Crystal record: Ag4GeSb3 (Pm-3m)

Ag4GeSb3 was built from Au4GeSb3 (Pm-3m) by replacing Au by Ag.

We optimised the atoms and lattice with plane-wave r2SCAN in VASP, keeping the symmetry. For comparison we relaxed it with PBEsol (VASP) and the machine-learned potential PET-OMat-S.

Computing times, on virtual CPUs of a shared Intel Xeon server
Method | k-points | One run
r2SCAN (VASP) | 7×7×7 | not given
r2SCAN (GPAW) | 7×7×7 | 6.6 min on 8 CPUs
PBEsol (VASP) | 7×7×7 | not given
rMS-RPBEl (VASP) | 7×7×7 | not given
PET-OMat-S | n/a | under 1 s on 1 CPU
One run is the wall time to compute the 8-atom cell from scratch, at fixed geometry with those k-points, plus any analysis of its bands, orbitals and charges, which differs between methods.

A machine-learned potential finds that this structure, once disturbed, distorts and gains at least 102 meV per atom. The density of states is a broadened average over interpolated bands, and can be 20% or more from the value at the Fermi level itself.

The crystal is cubic, Pm-3m (No. 221), with a = 5.672 Å. Its sites are Ge 1b (1/2, 1/2, 1/2); Sb 3d (0, 0, 1/2); Ag 1a (0, 0, 0), 3c (0, 1/2, 1/2).

At 0 K, PET-OMat-S finds it unstable, with imaginary vibration at the zone centre (down to 44i cm⁻¹). In r2SCAN it is unstable against its elements.

Method | Formation energy (eV/atom) | Volume per atom (Å³) | Density of states within 0.4 eV of E_F (states/eV per atom)
r2SCAN | 0.285 | 22.81 | 0.48
PBEsol | 0.224 | 22.06 | 0.48
PET-OMat-S | 0.246 | 23.39 | n/a

It has no band gap in r2SCAN.